Relaxed structures: In5AlP2As4

In In5AlP2As4, one P atom in 8 (next to 3 Al and 1 In) was replaced by C, Sb or Te. All runs used one cell of 48 atoms, in which the atoms and the lattice relaxed.

In5AlP2As4 (P3m1), relaxed in PBEsol:
{"group": "P3m1", "cell": {"a": 4.193, "c": 20.721}, "sites": [["Al", "1a", 0, 0, 0.8274], ["As", "1a", 0, 0, 0.2912], ["As", "1a", 0, 0, 0.9461], ["As", "1c", "2/3", "1/3", 0.1187], ["As", "1c", "2/3", "1/3", 0.4636], ["In", "1a", 0, 0, 0.1643], ["In", "1a", 0, 0, 0.5093], ["In", "1c", "2/3", "1/3", 0.3367], ["In", "1c", "2/3", "1/3", 0.6728], ["In", "1c", "2/3", "1/3", 0.9919], ["P", "1a", 0, 0, 0.6323], ["P", "1c", "2/3", "1/3", 0.7967]]}

In5AlP2As4 (P3m1), relaxed in r2SCAN+D3(BJ):
{"group": "P3m1", "cell": {"a": 4.187, "c": 20.724}, "sites": [["Al", "1a", 0, 0, 0.8279], ["As", "1a", 0, 0, 0.291], ["As", "1a", 0, 0, 0.9462], ["As", "1b", "1/3", "2/3", 0.1187], ["As", "1b", "1/3", "2/3", 0.4633], ["In", "1a", 0, 0, 0.1643], ["In", "1a", 0, 0, 0.5091], ["In", "1b", "1/3", "2/3", 0.3366], ["In", "1b", "1/3", "2/3", 0.6728], ["In", "1b", "1/3", "2/3", 0.9921], ["P", "1a", 0, 0, 0.6321], ["P", "1b", "1/3", "2/3", 0.7968]]}

C substituting for P (next to 3 Al and 1 In) in In5AlP2As4 (P3m1), 1 in 8, relaxed in r2SCAN:
{"group": "P3m1", "cell": {"a": 8.335, "c": 20.811}, "sites": [["Al", "1c", "2/3", "1/3", 0.8223], ["Al", "3d", 0.142, 0.284, 0.8226], ["As", "1a", 0, 0, 0.1206], ["As", "1a", 0, 0, 0.4625], ["As", "1c", "2/3", "1/3", 0.2904], ["As", "1c", "2/3", "1/3", 0.9424], ["As", "3d", 0.0001, 0.5001, 0.1153], ["As", "3d", 0.0024, 0.5012, 0.4647], ["As", "3d", 0.1632, 0.3264, 0.9422], ["As", "3d", 0.1675, 0.3351, 0.2906], ["C", "1a", 0, 0, 0.7978], ["In", "1a", 0, 0, 0.3363], ["In", "1a", 0, 0, 0.6888], ["In", "1a", 0, 0, 0.995], ["In", "1c", "2/3", "1/3", 0.163], ["In", "1c", "2/3", "1/3", 0.5109], ["In", "3d", 0.0013, 0.5007, 0.9876], ["In", "3d", 0.1648, 0.3296, 0.5138], ["In", "3d", 0.1684, 0.3368, 0.164], ["In", "3d", 0.5001, 0.0001, 0.3386], ["In", "3d", 0.5001, 0.0003, 0.6751], ["P", "1c", "2/3", "1/3", 0.6318], ["P", "3d", 0.1635, 0.3271, 0.6354], ["P", "3d", 0.5006, 0.0012, 0.7974]]}

C substituting for P (next to 3 Al and 1 In) in In5AlP2As4 (P3m1), 1 in 8, relaxed in PBEsol:
{"group": "P3m1", "cell": {"a": 8.3, "c": 20.722}, "sites": [["Al", "1c", "2/3", "1/3", 0.8214], ["Al", "3d", 0.142, 0.284, 0.8216], ["As", "1a", 0, 0, 0.1208], ["As", "1a", 0, 0, 0.4625], ["As", "1c", "2/3", "1/3", 0.2905], ["As", "1c", "2/3", "1/3", 0.9418], ["As", "3d", 0.0025, 0.5012, 0.4652], ["As", "3d", 0.1629, 0.3259, 0.9417], ["As", "3d", 0.1678, 0.3355, 0.2907], ["As", "3d", 0.5, 0, 0.1149], ["C", "1a", 0, 0, 0.7971], ["In", "1a", 0, 0, 0.3362], ["In", "1a", 0, 0, 0.6884], ["In", "1a", 0, 0, 0.9952], ["In", "1c", "2/3", "1/3", 0.1631], ["In", "1c", "2/3", "1/3", 0.5115], ["In", "3d", 0.0015, 0.5007, 0.9872], ["In", "3d", 0.1646, 0.3293, 0.5142], ["In", "3d", 0.1687, 0.3374, 0.164], ["In", "3d", 0.5001, 0.0001, 0.6755], ["In", "3d", 0.5001, 0.0003, 0.339], ["P", "1c", "2/3", "1/3", 0.6325], ["P", "3d", 0.0004, 0.5002, 0.7978], ["P", "3d", 0.1635, 0.3271, 0.6359]]}

C substituting for P (next to 3 Al and 1 In) in In5AlP2As4 (P3m1), 1 in 8, relaxed in r2SCAN+D3(BJ):
{"group": "P3m1", "cell": {"a": 8.291, "c": 20.727}, "sites": [["Al", "1c", "2/3", "1/3", 0.8223], ["Al", "3d", 0.1423, 0.2845, 0.8224], ["As", "1a", 0, 0, 0.1206], ["As", "1a", 0, 0, 0.4623], ["As", "1c", "2/3", "1/3", 0.2903], ["As", "1c", "2/3", "1/3", 0.9423], ["As", "3d", 0.0001, 0.5, 0.1151], ["As", "3d", 0.0025, 0.5012, 0.4647], ["As", "3d", 0.1632, 0.3263, 0.942], ["As", "3d", 0.1676, 0.3352, 0.2905], ["C", "1a", 0, 0, 0.7978], ["In", "1a", 0, 0, 0.3362], ["In", "1a", 0, 0, 0.6889], ["In", "1a", 0, 0, 0.9951], ["In", "1c", "2/3", "1/3", 0.1631], ["In", "1c", "2/3", "1/3", 0.511], ["In", "3d", 0.0015, 0.5008, 0.9876], ["In", "3d", 0.1647, 0.3294, 0.5139], ["In", "3d", 0.1685, 0.337, 0.164], ["In", "3d", 0.5, 0.0001, 0.6753], ["In", "3d", 0.5001, 0.0002, 0.3387], ["P", "1c", "2/3", "1/3", 0.632], ["P", "3d", 0.1634, 0.3269, 0.6355], ["P", "3d", 0.5002, 0.0004, 0.7976]]}

Sb substituting for P (next to 3 Al and 1 In) in In5AlP2As4 (P3m1), 1 in 8, relaxed in r2SCAN:
{"group": "P3m1", "cell": {"a": 8.458, "c": 20.892}, "sites": [["Al", "1c", "2/3", "1/3", 0.8301], ["Al", "3d", 0.1768, 0.3536, 0.8308], ["As", "1a", 0, 0, 0.1179], ["As", "1a", 0, 0, 0.4638], ["As", "1c", "2/3", "1/3", 0.2911], ["As", "1c", "2/3", "1/3", 0.9481], ["As", "3d", 0.1661, 0.3322, 0.2912], ["As", "3d", 0.1687, 0.3374, 0.9487], ["As", "3d", 0.5001, 0.0002, 0.1207], ["As", "3d", 0.5011, 0.0021, 0.4619], ["In", "1a", 0, 0, 0.3373], ["In", "1a", 0, 0, 0.663], ["In", "1a", 0, 0, 0.9907], ["In", "1c", "2/3", "1/3", 0.1651], ["In", "1c", "2/3", "1/3", 0.5092], ["In", "3d", 0.0014, 0.5007, 0.6723], ["In", "3d", 0.1657, 0.3315, 0.1646], ["In", "3d", 0.1683, 0.3366, 0.5066], ["In", "3d", 0.5001, 0.0002, 0.3355], ["In", "3d", 0.5003, 0.0005, 0.9947], ["P", "1c", "2/3", "1/3", 0.6327], ["P", "3d", 0.0015, 0.5007, 0.7969], ["P", "3d", 0.1687, 0.3374, 0.6291], ["Sb", "1a", 0, 0, 0.7958]]}

Sb substituting for P (next to 3 Al and 1 In) in In5AlP2As4 (P3m1), 1 in 8, relaxed in PBEsol:
{"group": "P3m1", "cell": {"a": 8.427, "c": 20.802}, "sites": [["Al", "1c", "2/3", "1/3", 0.8294], ["Al", "3d", 0.1771, 0.3542, 0.8302], ["As", "1a", 0, 0, 0.1174], ["As", "1a", 0, 0, 0.4644], ["As", "1c", "2/3", "1/3", 0.2912], ["As", "1c", "2/3", "1/3", 0.9479], ["As", "3d", 0.1659, 0.3319, 0.2913], ["As", "3d", 0.1689, 0.3378, 0.9485], ["As", "3d", 0.5, 0.0001, 0.1208], ["As", "3d", 0.5012, 0.0023, 0.4621], ["In", "1a", 0, 0, 0.3379], ["In", "1a", 0, 0, 0.6631], ["In", "1a", 0, 0, 0.99], ["In", "1c", "2/3", "1/3", 0.1652], ["In", "1c", "2/3", "1/3", 0.5096], ["In", "3d", 0.0013, 0.5007, 0.6722], ["In", "3d", 0.1655, 0.331, 0.1646], ["In", "3d", 0.1685, 0.337, 0.5069], ["In", "3d", 0.5, 0, 0.3355], ["In", "3d", 0.5004, 0.0007, 0.9947], ["P", "1c", "2/3", "1/3", 0.6329], ["P", "3d", 0.0009, 0.5004, 0.7966], ["P", "3d", 0.1687, 0.3374, 0.6294], ["Sb", "1a", 0, 0, 0.796]]}

Sb substituting for P (next to 3 Al and 1 In) in In5AlP2As4 (P3m1), 1 in 8, relaxed in r2SCAN+D3(BJ):
{"group": "P3m1", "cell": {"a": 8.416, "c": 20.799}, "sites": [["Al", "1c", "2/3", "1/3", 0.8299], ["Al", "3d", 0.1768, 0.3537, 0.8307], ["As", "1a", 0, 0, 0.1177], ["As", "1a", 0, 0, 0.4639], ["As", "1c", "2/3", "1/3", 0.2911], ["As", "1c", "2/3", "1/3", 0.9479], ["As", "3d", 0.166, 0.3321, 0.2912], ["As", "3d", 0.1688, 0.3375, 0.9486], ["As", "3d", 0.5001, 0.0001, 0.1207], ["As", "3d", 0.5011, 0.0023, 0.4619], ["In", "1a", 0, 0, 0.3375], ["In", "1a", 0, 0, 0.663], ["In", "1a", 0, 0, 0.9905], ["In", "1c", "2/3", "1/3", 0.1652], ["In", "1c", "2/3", "1/3", 0.5094], ["In", "3d", 0.0013, 0.5007, 0.6724], ["In", "3d", 0.1657, 0.3313, 0.1647], ["In", "3d", 0.1684, 0.3368, 0.5067], ["In", "3d", 0.5001, 0.0001, 0.3355], ["In", "3d", 0.5003, 0.0007, 0.9947], ["P", "1c", "2/3", "1/3", 0.6328], ["P", "3d", 0.0011, 0.5006, 0.7969], ["P", "3d", 0.1688, 0.3376, 0.6292], ["Sb", "1a", 0, 0, 0.7959]]}

Te substituting for P (next to 3 Al and 1 In) in In5AlP2As4 (P3m1), 1 in 8, relaxed in r2SCAN:
{"group": "P3m1", "cell": {"a": 8.493, "c": 20.838}, "sites": [["Al", "1c", "2/3", "1/3", 0.8297], ["Al", "3d", 0.1849, 0.3698, 0.8317], ["As", "1a", 0, 0, 0.1178], ["As", "1a", 0, 0, 0.4648], ["As", "1c", "2/3", "1/3", 0.2915], ["As", "1c", "2/3", "1/3", 0.9479], ["As", "3d", 0.0001, 0.5, 0.1207], ["As", "3d", 0.1661, 0.3322, 0.2916], ["As", "3d", 0.169, 0.3379, 0.9483], ["As", "3d", 0.501, 0.0019, 0.4625], ["In", "1a", 0, 0, 0.3374], ["In", "1a", 0, 0, 0.6571], ["In", "1a", 0, 0, 0.9902], ["In", "1c", "2/3", "1/3", 0.1648], ["In", "1c", "2/3", "1/3", 0.5092], ["In", "3d", 0, 0.5, 0.3355], ["In", "3d", 0.0003, 0.5002, 0.672], ["In", "3d", 0.1657, 0.3315, 0.1645], ["In", "3d", 0.1684, 0.3368, 0.5066], ["In", "3d", 0.5007, 0.0013, 0.9943], ["P", "1c", "2/3", "1/3", 0.6333], ["P", "3d", 0.0008, 0.5004, 0.7966], ["P", "3d", 0.1695, 0.3391, 0.6304], ["Te", "1a", 0, 0, 0.7959]]}

Te substituting for P (next to 3 Al and 1 In) in In5AlP2As4 (P3m1), 1 in 8, relaxed in PBEsol:
{"group": "P3m1", "cell": {"a": 8.465, "c": 20.732}, "sites": [["Al", "1c", "2/3", "1/3", 0.8292], ["Al", "3d", 0.1848, 0.3696, 0.831], ["As", "1a", 0, 0, 0.1176], ["As", "1a", 0, 0, 0.4656], ["As", "1c", "2/3", "1/3", 0.2916], ["As", "1c", "2/3", "1/3", 0.9481], ["As", "3d", 0.0003, 0.5001, 0.1209], ["As", "3d", 0.1659, 0.3318, 0.2918], ["As", "3d", 0.1691, 0.3382, 0.9483], ["As", "3d", 0.501, 0.002, 0.4627], ["In", "1a", 0, 0, 0.3381], ["In", "1a", 0, 0, 0.6566], ["In", "1a", 0, 0, 0.9897], ["In", "1c", "2/3", "1/3", 0.1648], ["In", "1c", "2/3", "1/3", 0.5094], ["In", "3d", 0.0002, 0.5001, 0.3355], ["In", "3d", 0.0003, 0.5002, 0.6717], ["In", "3d", 0.1655, 0.3311, 0.1646], ["In", "3d", 0.1686, 0.3372, 0.5069], ["In", "3d", 0.5007, 0.0013, 0.9943], ["P", "1c", "2/3", "1/3", 0.6335], ["P", "3d", 0.1697, 0.3394, 0.6306], ["P", "3d", 0.5001, 0.0003, 0.7963], ["Te", "1a", 0, 0, 0.7958]]}

Te substituting for P (next to 3 Al and 1 In) in In5AlP2As4 (P3m1), 1 in 8, relaxed in r2SCAN+D3(BJ):
{"group": "P3m1", "cell": {"a": 8.45, "c": 20.741}, "sites": [["Al", "1c", "2/3", "1/3", 0.8292], ["Al", "3d", 0.185, 0.37, 0.8315], ["As", "1a", 0, 0, 0.1176], ["As", "1a", 0, 0, 0.4647], ["As", "1c", "2/3", "1/3", 0.2915], ["As", "1c", "2/3", "1/3", 0.9475], ["As", "3d", 0.1661, 0.3321, 0.2915], ["As", "3d", 0.1689, 0.3379, 0.9482], ["As", "3d", 0.5, 0, 0.1206], ["As", "3d", 0.501, 0.0019, 0.4625], ["In", "1a", 0, 0, 0.3374], ["In", "1a", 0, 0, 0.6579], ["In", "1a", 0, 0, 0.99], ["In", "1c", "2/3", "1/3", 0.1649], ["In", "1c", "2/3", "1/3", 0.5093], ["In", "3d", 0.0001, 0.5, 0.3355], ["In", "3d", 0.1657, 0.3314, 0.1645], ["In", "3d", 0.1683, 0.3366, 0.5069], ["In", "3d", 0.5, 0, 0.6721], ["In", "3d", 0.5008, 0.0016, 0.9942], ["P", "1c", "2/3", "1/3", 0.6333], ["P", "3d", 0.0001, 0.5, 0.7966], ["P", "3d", 0.1694, 0.3388, 0.6306], ["Te", "1a", 0, 0, 0.7963]]}
